Relaxed structures: SrO

In SrO, one Sr atom in 16 was replaced by Ag, In or Ta. All runs used one cell of 32 atoms, in which the atoms and the lattice relaxed.

Ag substituting for Sr in SrO (Fm-3m), 1 in 16, spin-polarized, relaxed in r2SCAN (VASP):
{"group": "Im-3m", "cell": {"a": 10.288}, "sites": [["Ag", "2a", 0, 0, 0], ["O", "8c", 0.25, 0.25, 0.25], ["O", "12d", 0, 0.25, 0.5], ["O", "12e", 0, 0, 0.2521], ["Sr", "6b", 0, 0, 0.5], ["Sr", "24h", 0, 0.248, 0.248]]}

Ag substituting for Sr in SrO (Fm-3m), 1 in 16, spin-polarized, relaxed in PBEsol (VASP):
{"group": "Im-3m", "cell": {"a": 10.215}, "sites": [["Ag", "2a", 0, 0, 0], ["O", "8c", 0.25, 0.25, 0.25], ["O", "12d", 0, 0.25, 0.5], ["O", "12e", 0, 0, 0.2523], ["Sr", "6b", 0, 0, 0.5], ["Sr", "24h", 0, 0.2479, 0.2479]]}

Ag substituting for Sr in SrO (Fm-3m), 1 in 16, spin-polarized, relaxed in vdW-DF2 (VASP):
{"group": "Im-3m", "cell": {"a": 10.507}, "sites": [["Ag", "2a", 0, 0, 0], ["O", "8c", 0.25, 0.25, 0.25], ["O", "12d", 0, 0.25, 0.5], ["O", "12e", 0, 0, 0.2556], ["Sr", "6b", 0, 0, 0.5], ["Sr", "24h", 0, 0.2483, 0.2483]]}

In substituting for Sr in SrO (Fm-3m), 1 in 16, spin-polarized, relaxed in r2SCAN (VASP):
{"group": "Im-3m", "cell": {"a": 10.314}, "sites": [["In", "2a", 0, 0, 0], ["O", "8c", 0.25, 0.25, 0.25], ["O", "12d", 0, 0.25, 0.5], ["O", "12e", 0, 0, 0.2505], ["Sr", "6b", 0, 0, 0.5], ["Sr", "24h", 0, 0.2488, 0.2488]]}

In substituting for Sr in SrO (Fm-3m), 1 in 16, spin-polarized, relaxed in PBEsol (VASP):
{"group": "Im-3m", "cell": {"a": 10.246}, "sites": [["In", "2a", 0, 0, 0], ["O", "8c", 0.25, 0.25, 0.25], ["O", "12d", 0, 0.25, 0.5], ["O", "12e", 0, 0, 0.2515], ["Sr", "6b", 0, 0, 0.5], ["Sr", "24h", 0, 0.2489, 0.2489]]}

In substituting for Sr in SrO (Fm-3m), 1 in 16, spin-polarized, relaxed in vdW-DF2 (VASP):
{"group": "Im-3m", "cell": {"a": 10.532}, "sites": [["In", "2a", 0, 0, 0], ["O", "8c", 0.25, 0.25, 0.25], ["O", "12d", 0, 0.25, 0.5], ["O", "12e", 0, 0, 0.2537], ["Sr", "6b", 0, 0, 0.5], ["Sr", "24h", 0, 0.2492, 0.2492]]}

Ta substituting for Sr in SrO (Fm-3m), 1 in 16, spin-polarized, relaxed in r2SCAN (VASP) (doubtful: the run may have ended in a false, metastable or unconverged electronic or spin state):
{"group": "Im-3m", "cell": {"a": 10.209}, "sites": [["O", "8c", 0.25, 0.25, 0.25], ["O", "12d", 0, 0.25, 0.5], ["O", "12e", 0, 0, 0.2101], ["Sr", "6b", 0, 0, 0.5], ["Sr", "24h", 0, 0.2483, 0.2483], ["Ta", "2a", 0, 0, 0]]}

Ta substituting for Sr in SrO (Fm-3m), 1 in 16, spin-polarized, relaxed in PBEsol (VASP):
{"group": "Im-3m", "cell": {"a": 10.141}, "sites": [["O", "8c", 0.25, 0.25, 0.25], ["O", "12d", 0, 0.25, 0.5], ["O", "12e", 0, 0, 0.2082], ["Sr", "6b", 0, 0, 0.5], ["Sr", "24h", 0, 0.2487, 0.2487], ["Ta", "2a", 0, 0, 0]]}
